Trigonal CsMgBiH6 from first principles

CsMgBiH6 was built from KMgYH6 (P3m1; itself made from Eu2MgH6 by substitution) by replacing Y by Bi, then replacing K by Cs.

The geometry is from r2SCAN (VASP, 520 eV cutoff) under symmetry constraints. Single-point runs followed with G0W0@PBE (VASP). Values from PBEsol (VASP) follow a separate relaxation.

Computing times, on virtual CPUs of a shared Intel Xeon server
Method | k-points | One run
r2SCAN (VASP) | 5×5×6 | not given
r2SCAN (GPAW) | 5×5×6 | 2.4 min on 2 CPUs
PBEsol (VASP) | 5×5×6 | not given
r2SCAN+D3(BJ) (GPAW) | 5×5×6 | 3.5 min on 2 CPUs
HSE06@PBE (GPAW) | 3×3×3 | 39 s on 2 CPUs
G0W0@PBE (VASP) | 2×2×3 | not given
One run is the wall time to compute the 9-atom cell from scratch, at fixed geometry with those k-points, plus any analysis of its bands, orbitals and charges, which differs between methods.

A machine-learned potential finds that this structure, once disturbed, distorts and gains at least 21 meV per atom. The G0W0@PBE k-mesh misses a band edge, which was reached by a step of 0.47 eV along the r2SCAN bands. Spin-orbit coupling is left out of the properties listed below, though the crystal holds Bi.

The crystal is trigonal (P3m1). Its primitive cell in fractional coordinates:
a, b, c = 6.672, 6.672, 4.647 Å; α, β, γ = 90°, 90°, 120°
H 0.8452 0.1548 0.7909
H 0.3096 0.1548 0.7909
H 0.8452 0.6904 0.7909
H 0.2074 0.7926 0.3329
H 0.5853 0.7926 0.3329
H 0.2074 0.4147 0.3329
Mg 0 0 0.792
Cs 0.6667 0.3333 0.2672
Bi 0.3333 0.6667 0.5694

Mg has 3 H at 1.79 Å; Bi has 3 H at 1.82 Å.

Property | r2SCAN | G0W0@PBE | PBEsol
Band gap (eV) | 3.11 | 4.65 | 2.39
Formation energy (eV/atom) | 0.080 | n/a | 0.110
Volume per atom (Å³) | 19.91 | n/a | 18.25
Harmonic-mean electron mass (m_e) | 0.878 | n/a | 0.734
Harmonic-mean hole mass (m_e) | 1.95 | n/a | 1.59
Mean electronic permittivity | n/a | n/a | 3.87

In r2SCAN the gap is indirect; the valence edge is mainly H s.

At 0 K, PBEsol finds it unstable against strain. In r2SCAN it is unstable against its elements.